Orthorhombic Pb2Si5C from first principles

Pb2Si5C was built from Sn2Si5C (Cmm2; itself made from Si by substitution) by replacing Sn by Pb.

r2SCAN: meta-GGA DFT (VASP), gave the structure
PET-OMat-S: machine-learned potential, relaxed for itself
LAK: meta-GGA DFT (VASP), relaxed for itself

Computing times, on virtual CPUs of a shared Intel Xeon server
Method | k-points | One run
r2SCAN (VASP) | 7×7×6 | not given
r2SCAN (GPAW) | 7×7×6 | 3.4 min on 6 CPUs
TASK (VASP) | 7×7×6 | not given
LAK (VASP) | 7×7×6 | not given
HSE06 (VASP) | 6×6×6 | not given
PET-OMat-S | n/a | under 1 s on 1 CPU
One run is the wall time to compute the 8-atom cell from scratch, at fixed geometry with those k-points, plus any analysis of its bands, orbitals and charges, which differs between methods. HSE06 (VASP) takes its exact exchange from every second k-point along each axis.

The formation energy's elemental references include diamond-cubic C. The density of states is a broadened average over interpolated bands, and can be 20% or more from the value at the Fermi level itself.

Formation energy (eV/atom): r2SCAN gives 0.522, PET-OMat-S gives 0.516
Volume per atom (Å³): r2SCAN gives 21.51, PET-OMat-S gives 21.96, LAK gives 22.29
Bulk modulus (GPa): PET-OMat-S gives 66
Density of states at E_F (states/eV per atom): r2SCAN gives 0.28, LAK gives 0.28

It has no band gap in r2SCAN. It has none in HSE06 either.

At 0 K, PET-OMat-S finds no imaginary vibration in a supercell of 64 atoms. In r2SCAN it is unstable against its elements.

The crystal is orthorhombic (Cmm2). Its primitive cell in fractional coordinates:
a, b, c = 5.38, 5.38, 5.971 Å; α, β, γ = 90°, 90°, 84.63°
C 0.5 0.5 0.5537
Si 0 0 0.5333
Si 0.2809 0.7191 0.7294
Si 0.5 0 0.9445
Si 0.7191 0.2809 0.7294
Si 0 0.5 0.9445
Pb 0.2707 0.2707 0.2826
Pb 0.7293 0.7293 0.2826